Crystal record: HfTi3N4Br4 (Pm)

This crystal was modelled from ZrNBr (R-3m) by replacing Zr by Ti, then replacing 25% of the Ti by Hf in an ordered pattern.

How was it computed?
We optimised the atoms and lattice with plane-wave r2SCAN+D3(BJ) in our DFT code, keeping the symmetry. For comparison we relaxed it with the hybrid HSE06+D3(BJ) (our DFT code).

Computing times, on virtual CPUs of a shared AMD EPYC server
Method | k-points | One run
r2SCAN+D3(BJ) (our DFT code) | 8×5×3 | 2 min on 1 CPU
GLLB-SC (GPAW) | 8×5×3 | not given
MGGAC (VASP) | 8×5×3 | not given
r2SCAN0+SOC (our DFT code) | 4×3×2 | 5.3 min on 4 CPUs
HSE06+D3(BJ) (our DFT code) | 5×3×2 | 1.7 min on 1 CPU
One run is the wall time to compute the 12-atom cell from scratch, at fixed geometry with those k-points, plus any analysis of its bands, orbitals and charges, which differs between methods. Semilocal runs correct the energies, forces and stresses of HSE06+D3(BJ) (our DFT code) for a coarse k-mesh, and a single run's time leaves them out.

The formation energy's elemental references include the Br2 molecule. HSE06+D3(BJ) (our DFT code): In tests on layered crystals, this functional made a layer's own lattice about 1% too small, and put the layers about 3% too close. The HSE06+D3(BJ) k-mesh is coarse, which can put its gap about 0.05 eV off.

Where are the atoms?
The crystal is monoclinic (Pm). Its primitive cell in extended XYZ format, in Å:
12
Lattice="-3.4791 0 0 0 -0.0008 -6.016 0 -9.5548 2.0042" pbc="T T T"
N 0 -3.928 -4.021
N -1.74 -3.923 -0.99
N 0 -5.574 -0.067
N -1.74 -5.565 -2.944
Br -1.74 -7.963 0.971
Br 0 -7.943 -1.979
Br -1.74 -1.663 -5.012
Br 0 -1.673 -2.005
Hf 0 -6.066 -4.004
Ti -1.74 -5.908 -1.013
Ti 0 -3.57 0.004
Ti -1.74 -3.559 -3.011

What does the calculation predict?
Band gap (eV): r2SCAN+D3(BJ) gives 0.99, HSE06+D3(BJ) gives 1.61
Formation energy (eV/atom): r2SCAN+D3(BJ) gives −1.746, HSE06+D3(BJ) gives −1.681
Volume per atom (Å³): r2SCAN+D3(BJ) gives 16.67, HSE06+D3(BJ) gives 16.01
Bulk modulus (GPa): HSE06+D3(BJ) gives 66

In r2SCAN+D3(BJ) the gap is indirect; the valence edge is mainly N p and Br p; the conduction edge is mainly Ti d. r2SCAN0 typically makes a semiconductor's gap 0.7 eV too wide. The hybrid r2SCAN0+SOC in our DFT code disagrees on the band gap, giving 2.47 eV.

What is known of its stability?
At 0 K, r2SCAN+D3(BJ) finds no imaginary vibration at the zone centre. Its r2SCAN+D3(BJ) energy of mixing from TiNBr and HfNBr in the R-3m structure is +13 meV/atom.